Computed properties of TiIrCoAl (P4mm)

TiIrCoAl was modelled from TiRhCoAl (P4mm; itself made from TiCo2Al by substitution) by replacing Rh by Ir.

We optimised the atoms and lattice with plane-wave PBEsol in our DFT code, keeping the symmetry. For comparison we relaxed it with the machine-learned potential PET-OMat-S.

Computing times, on virtual CPUs of a shared Intel Xeon (Granite Rapids) server
Method | k-points | One run
PBEsol (our DFT code) | 12×12×6 | 3.3 min on 1 CPU
PET-OMat-S | n/a | under 1 s on 1 CPU
One run is the wall time to compute the 4-atom cell from scratch, at fixed geometry with those k-points, plus any analysis of its bands, orbitals and charges, which differs between methods.

The plasma energy is the unscreened one, from the bands' slopes on the Fermi surface, which was sampled on a fine grid of its own, and not on the k-mesh. It is not the plasmon's energy, which is shifted by transitions between bands. Among metals that have been measured, Drude fits to optical data mostly come within 10% of such values for simple and noble metals. They are up to about 40% lower for transition metals and their compounds, and lower still for strongly correlated ones. The mean over directions is a root mean square. Spin-orbit coupling can matter with Ir: in tests on metals with 5d elements, it lowered the plasma energy by 5% typically and 17% at most. The spins were started parallel, and another order may lie lower.

The crystal is tetragonal (P4mm). Its primitive cell in extended XYZ format, in Å:
4
Lattice="2.9638 0 0 0 2.9638 0 0 0 5.9656" pbc="T T T"
Al 0 0 0.082
Ti 0 0 2.883
Co 1.482 1.482 1.495
Ir 1.482 1.482 4.489

Formation energy (eV/atom): PBEsol gives −0.726, PET-OMat-S gives −0.743
Spin moment per atom (μB): PBEsol gives 0.20
Volume per atom (Å³): PBEsol gives 13.10, PET-OMat-S gives 13.56
Drude plasma energy (mean over directions), in eV: PBEsol gives 3.25

It has no band gap in PBEsol, and the states at the Fermi level are mainly Co d and Ti d. With 15×15×8 k-points in place of 12×12×6, PBEsol gives a spin moment per atom of 0.17 μB. All-electron LDA (VWN) in the program FLEUR disagrees on the spin moment per atom, giving 0.00 μB.

At 0 K, PET-OMat-S finds no imaginary vibration in a supercell of 16 atoms.